Relaxed structures: Sc6SbSe5

In Sc6SbSe5, one Se atom in 20 (site 1 of 3) was replaced by S or Te. All runs used one cell of 48 atoms, in which the atoms and the lattice relaxed.

Sc6SbSe5 (C2/m), relaxed in PBEsol:
{"group": "C2/m", "cell": {"a": 6.694, "b": 11.58, "c": 6.706, "beta": 109.43}, "sites": [["Sb", "2a", 0, 0, 0], ["Sc", "4i", 0.2396, 0.5, 0.2569], ["Sc", "8j", 0.2395, 0.3285, 0.7367], ["Se", "2d", 0, 0.5, 0.5], ["Se", "4g", 0, 0.3317, 0], ["Se", "4h", 0, 0.1615, 0.5]]}

S substituting for Se (site 1 of 3) in Sc6SbSe5 (C2/m), 1 in 20, relaxed in r2SCAN:
{"group": "C2/m", "cell": {"a": 17.027, "b": 11.725, "c": 12.983, "beta": 128.58}, "sites": [["S", "2a", 0, 0, 0], ["Sb", "4i", 0.1251, 0, 0.375], ["Sb", "4i", 0.1286, 0.5, 0.8763], ["Sc", "4i", 0.0684, 0.5, 0.1917], ["Sc", "4i", 0.0699, 0, 0.6904], ["Sc", "4i", 0.1712, 0, 0.0563], ["Sc", "4i", 0.1797, 0.5, 0.5584], ["Sc", "8j", 0.0556, 0.1583, 0.1681], ["Sc", "8j", 0.0584, 0.3327, 0.6777], ["Sc", "8j", 0.1898, 0.3315, 0.0705], ["Sc", "8j", 0.1904, 0.1682, 0.5708], ["Se", "2d", 0, 0.5, 0.5], ["Se", "4g", 0, 0.3366, 0], ["Se", "4h", 0, 0.1636, 0.5], ["Se", "4i", 0.2489, 0.5, 0.2495], ["Se", "8j", 0.1242, 0.3298, 0.3727], ["Se", "8j", 0.1249, 0.1681, 0.8748], ["Se", "8j", 0.2498, 0.1633, 0.25]]}

S substituting for Se (site 1 of 3) in Sc6SbSe5 (C2/m), 1 in 20, relaxed in PBEsol:
{"group": "C2/m", "cell": {"a": 16.83, "b": 11.559, "c": 12.832, "beta": 128.59}, "sites": [["S", "2a", 0, 0, 0], ["Sb", "4i", 0.1252, 0, 0.3755], ["Sb", "4i", 0.1292, 0.5, 0.8768], ["Sc", "4i", 0.0681, 0.5, 0.1922], ["Sc", "4i", 0.0704, 0, 0.6914], ["Sc", "4i", 0.1711, 0, 0.0554], ["Sc", "4i", 0.1791, 0.5, 0.5563], ["Sc", "8j", 0.0561, 0.1607, 0.1686], ["Sc", "8j", 0.0587, 0.3306, 0.6773], ["Sc", "8j", 0.1893, 0.3291, 0.0711], ["Sc", "8j", 0.19, 0.1706, 0.5714], ["Se", "2d", 0, 0.5, 0.5], ["Se", "4g", 0, 0.3381, 0], ["Se", "4h", 0, 0.1619, 0.5], ["Se", "4i", 0.2486, 0.5, 0.2493], ["Se", "8j", 0.124, 0.3287, 0.3719], ["Se", "8j", 0.125, 0.1684, 0.8748], ["Se", "8j", 0.25, 0.161, 0.2502]]}

Te substituting for Se (site 1 of 3) in Sc6SbSe5 (C2/m), 1 in 20, relaxed in r2SCAN:
{"group": "C2/m", "cell": {"a": 17.139, "b": 11.767, "c": 13.029, "beta": 128.46}, "sites": [["Sb", "4i", 0.1191, 0.5, 0.872], ["Sb", "4i", 0.1245, 0, 0.3735], ["Sc", "4i", 0.0669, 0, 0.6883], ["Sc", "4i", 0.0707, 0.5, 0.1894], ["Sc", "4i", 0.1834, 0.5, 0.5639], ["Sc", "4i", 0.1927, 0, 0.0633], ["Sc", "8j", 0.0628, 0.3274, 0.6822], ["Sc", "8j", 0.0659, 0.1822, 0.1922], ["Sc", "8j", 0.1885, 0.1701, 0.5698], ["Sc", "8j", 0.1902, 0.3301, 0.07], ["Se", "2d", 0, 0.5, 0.5], ["Se", "4g", 0, 0.3367, 0], ["Se", "4h", 0, 0.1635, 0.5], ["Se", "4i", 0.2483, 0, 0.7494], ["Se", "8j", 0.1247, 0.1677, 0.8751], ["Se", "8j", 0.127, 0.336, 0.3803], ["Se", "8j", 0.2499, 0.1643, 0.2492], ["Te", "2a", 0, 0, 0]]}

Te substituting for Se (site 1 of 3) in Sc6SbSe5 (C2/m), 1 in 20, relaxed in PBEsol:
{"group": "C2/m", "cell": {"a": 16.928, "b": 11.618, "c": 12.87, "beta": 128.49}, "sites": [["Sb", "4i", 0.1181, 0.5, 0.8713], ["Sb", "4i", 0.1245, 0, 0.3729], ["Sc", "4i", 0.0681, 0, 0.69], ["Sc", "4i", 0.0729, 0.5, 0.1915], ["Sc", "4i", 0.1824, 0.5, 0.5636], ["Sc", "4i", 0.1923, 0, 0.062], ["Sc", "8j", 0.0623, 0.3267, 0.6807], ["Sc", "8j", 0.0654, 0.1835, 0.1909], ["Sc", "8j", 0.189, 0.1706, 0.571], ["Sc", "8j", 0.1909, 0.3299, 0.0714], ["Se", "2d", 0, 0.5, 0.5], ["Se", "4g", 0, 0.3387, 0], ["Se", "4h", 0, 0.1617, 0.5], ["Se", "4i", 0.2477, 0, 0.749], ["Se", "8j", 0.1244, 0.1684, 0.8752], ["Se", "8j", 0.1272, 0.336, 0.381], ["Se", "8j", 0.2495, 0.163, 0.2486], ["Te", "2a", 0, 0, 0]]}
